Crystal record: Pb2SbPO6 (Fm-3m)

Pb2SbPO6 was modelled from Ba2SbPO6 (R-3; itself made from Ba2BiTaO6 by substitution) by replacing Ba by Pb.

Method
PBE: plane-wave DFT (ABINIT), gave the structure
PBE0@PBE: hybrid DFT (GPAW), at the PBE geometry
MACE-MPA-0: machine-learned potential, relaxed for itself
r2SCAN: meta-GGA DFT (VASP), relaxed for itself

Computing times, on virtual CPUs of a shared server
Method | k-points | One run
PBE (ABINIT) | 5×5×5 | 2.1 min on 6 CPUs
r2SCAN (VASP) | 5×5×5 | not given
PBE0@PBE (GPAW) | 3×3×3 | not given
MACE-MPA-0 | n/a | under 1 s on 1 CPU
One run is the wall time to compute the 10-atom cell from scratch, at fixed geometry with those k-points, plus any analysis of its bands, orbitals and charges, which differs between methods.

A machine-learned potential finds that this structure, once disturbed, distorts and gains at least 314 meV per atom. The PBE0@PBE k-mesh misses a band edge, which was reached by a step of 0.78 eV along the PBE bands. Spin-orbit coupling is left out of the properties listed below, though the crystal holds Pb. The formation energy's elemental references include orthorhombic P.

Structure
data_Pb2SbPO6
_symmetry_space_group_name_H-M 'Fm-3m'
_symmetry_Int_Tables_number 225
_cell_length_a 8.038
_cell_length_b 8.038
_cell_length_c 8.038
_cell_angle_alpha 90
_cell_angle_beta 90
_cell_angle_gamma 90
loop_
_atom_site_label
_atom_site_fract_x
_atom_site_fract_y
_atom_site_fract_z
O1 0 0 0.2181
P1 0 0 0
Sb1 0 0 0.5
Pb1 0.25 0.25 0.25

Sb has 6 O at 2.27 Å; P has 6 O at 1.75 Å.

Properties
Property | PBE | PBE0@PBE | MACE-MPA-0 | r2SCAN
Band gap (eV) | 1.94 | 3.59 | n/a | 2.18
Formation energy (eV/atom) | −1.216 | n/a | −1.417 | n/a
Volume per atom (Å³) | 12.99 | n/a | 13.11 | 12.56

In PBE the gap is indirect.

Stability
At 0 K, MACE-MPA-0 finds it unstable against strain.